Relaxed structures: Ba2AgGa3

In Ba2AgGa3, one Ba atom in 8 (next to 2 Ag and 10 Ga) was replaced by K or Rb. All runs used one cell of 24 atoms, in which the atoms and the lattice relaxed.

Ba2AgGa3 (Fmmm), relaxed in HSE03:
{"group": "Fmmm", "cell": {"a": 9.177, "b": 9.795, "c": 15.945}, "sites": [["Ag", "8i", 0, 0, 0.1688], ["Ba", "8f", 0.25, 0.25, 0.25], ["Ba", "8h", 0, 0.2318, 0], ["Ga", "8i", 0, 0, 0.3402], ["Ga", "16n", 0.2356, 0, 0.4198]]}

K substituting for Ba (next to 2 Ag and 10 Ga) in Ba2AgGa3 (Fmmm), 1 in 8, relaxed in r2SCAN:
{"group": "Amm2", "cell": {"a": 9.053, "b": 15.674, "c": 9.866}, "sites": [["Ag", "4d", 0, 0.1686, 0.9994], ["Ag", "4e", 0.5, 0.1675, 0.5018], ["Ba", "2a", 0, 0, 0.2344], ["Ba", "2a", 0, 0, 0.7696], ["Ba", "2b", 0.5, 0, 0.7287], ["Ba", "8f", 0.2517, 0.248, 0.2499], ["Ga", "4d", 0, 0.1604, 0.5017], ["Ga", "4e", 0.5, 0.16, 0.9984], ["Ga", "8f", 0.2367, 0.0806, 0.5026], ["Ga", "8f", 0.2635, 0.0806, 0.9976], ["K", "2b", 0.5, 0, 0.2643]]}

K substituting for Ba (next to 2 Ag and 10 Ga) in Ba2AgGa3 (Fmmm), 1 in 8, relaxed in PBEsol:
{"group": "Amm2", "cell": {"a": 8.938, "b": 15.492, "c": 9.709}, "sites": [["Ag", "4d", 0, 0.168, 0.9996], ["Ag", "4e", 0.5, 0.1672, 0.5021], ["Ba", "2a", 0, 0, 0.2361], ["Ba", "2a", 0, 0, 0.7678], ["Ba", "2b", 0.5, 0, 0.7305], ["Ba", "8f", 0.2514, 0.2483, 0.2502], ["Ga", "4d", 0, 0.162, 0.5026], ["Ga", "4e", 0.5, 0.1615, 0.9981], ["Ga", "8f", 0.24, 0.0814, 0.5026], ["Ga", "8f", 0.26, 0.0816, 0.997], ["K", "2b", 0.5, 0, 0.262]]}

K substituting for Ba (next to 2 Ag and 10 Ga) in Ba2AgGa3 (Fmmm), 1 in 8, relaxed in HSE06:
{"group": "Amm2", "cell": {"a": 9.141, "b": 15.883, "c": 9.842}, "sites": [["Ag", "4d", 0, 0.1691, 0.9991], ["Ag", "4e", 0.5, 0.1679, 0.5021], ["Ba", "2a", 0, 0, 0.2341], ["Ba", "2a", 0, 0, 0.771], ["Ba", "2b", 0.5, 0, 0.7283], ["Ba", "8f", 0.2515, 0.248, 0.2497], ["Ga", "4d", 0, 0.16, 0.5018], ["Ga", "4e", 0.5, 0.1598, 0.9978], ["Ga", "8f", 0.2355, 0.0803, 0.5033], ["Ga", "8f", 0.2644, 0.0804, 0.997], ["K", "2b", 0.5, 0, 0.2645]]}

K substituting for Ba (next to 2 Ag and 10 Ga) in Ba2AgGa3 (Fmmm), 1 in 8, relaxed in HSE03:
{"group": "Amm2", "cell": {"a": 9.147, "b": 15.881, "c": 9.857}, "sites": [["Ag", "4d", 0, 0.1689, 0.9993], ["Ag", "4e", 0.5, 0.1678, 0.5021], ["Ba", "2a", 0, 0, 0.2346], ["Ba", "2a", 0, 0, 0.7704], ["Ba", "2b", 0.5, 0, 0.7287], ["Ba", "8f", 0.2515, 0.2481, 0.2498], ["Ga", "4d", 0, 0.1603, 0.5017], ["Ga", "4e", 0.5, 0.1599, 0.9978], ["Ga", "8f", 0.2361, 0.0805, 0.5034], ["Ga", "8f", 0.2637, 0.0806, 0.997], ["K", "2b", 0.5, 0, 0.2641]]}

Rb substituting for Ba (next to 2 Ag and 10 Ga) in Ba2AgGa3 (Fmmm), 1 in 8, relaxed in r2SCAN:
{"group": "Amm2", "cell": {"a": 9.072, "b": 15.661, "c": 9.945}, "sites": [["Ag", "4d", 0, 0.1683, 0.9987], ["Ag", "4e", 0.5, 0.1682, 0.5042], ["Ba", "2a", 0, 0, 0.2346], ["Ba", "2a", 0, 0, 0.7698], ["Ba", "2b", 0.5, 0, 0.7298], ["Ba", "8f", 0.2512, 0.2478, 0.2492], ["Ga", "4d", 0, 0.1609, 0.5016], ["Ga", "4e", 0.5, 0.1602, 0.9944], ["Ga", "8f", 0.2353, 0.0809, 0.506], ["Ga", "8f", 0.2626, 0.081, 0.995], ["Rb", "2b", 0.5, 0, 0.2671]]}

Rb substituting for Ba (next to 2 Ag and 10 Ga) in Ba2AgGa3 (Fmmm), 1 in 8, relaxed in PBEsol:
{"group": "Amm2", "cell": {"a": 8.948, "b": 15.475, "c": 9.794}, "sites": [["Ag", "4d", 0, 0.1678, 0.999], ["Ag", "4e", 0.5, 0.1677, 0.5049], ["Ba", "2a", 0, 0, 0.2365], ["Ba", "2a", 0, 0, 0.768], ["Ba", "2b", 0.5, 0, 0.7318], ["Ba", "8f", 0.2508, 0.2477, 0.2495], ["Ga", "4d", 0, 0.1624, 0.5019], ["Ga", "4e", 0.5, 0.1618, 0.9933], ["Ga", "8f", 0.2388, 0.0818, 0.5067], ["Ga", "8f", 0.2592, 0.082, 0.9941], ["Rb", "2b", 0.5, 0, 0.2645]]}

Rb substituting for Ba (next to 2 Ag and 10 Ga) in Ba2AgGa3 (Fmmm), 1 in 8, relaxed in HSE06:
{"group": "Amm2", "cell": {"a": 9.156, "b": 15.884, "c": 9.923}, "sites": [["Ag", "4d", 0, 0.1688, 0.9983], ["Ag", "4e", 0.5, 0.1689, 0.5046], ["Ba", "2a", 0, 0, 0.2343], ["Ba", "2a", 0, 0, 0.7714], ["Ba", "2b", 0.5, 0, 0.7291], ["Ba", "8f", 0.251, 0.2478, 0.2491], ["Ga", "4d", 0, 0.1605, 0.5018], ["Ga", "4e", 0.5, 0.1598, 0.9938], ["Ga", "8f", 0.234, 0.0806, 0.5068], ["Ga", "8f", 0.2637, 0.0807, 0.9942], ["Rb", "2b", 0.5, 0, 0.2678]]}

Rb substituting for Ba (next to 2 Ag and 10 Ga) in Ba2AgGa3 (Fmmm), 1 in 8, relaxed in HSE03:
{"group": "Amm2", "cell": {"a": 9.161, "b": 15.878, "c": 9.941}, "sites": [["Ag", "4d", 0, 0.1687, 0.9985], ["Ag", "4e", 0.5, 0.1687, 0.5047], ["Ba", "2a", 0, 0, 0.2348], ["Ba", "2a", 0, 0, 0.7708], ["Ba", "2b", 0.5, 0, 0.7296], ["Ba", "8f", 0.2509, 0.2479, 0.2491], ["Ga", "4d", 0, 0.1608, 0.5016], ["Ga", "4e", 0.5, 0.16, 0.9937], ["Ga", "8f", 0.2347, 0.0807, 0.5069], ["Ga", "8f", 0.263, 0.0809, 0.9942], ["Rb", "2b", 0.5, 0, 0.2673]]}
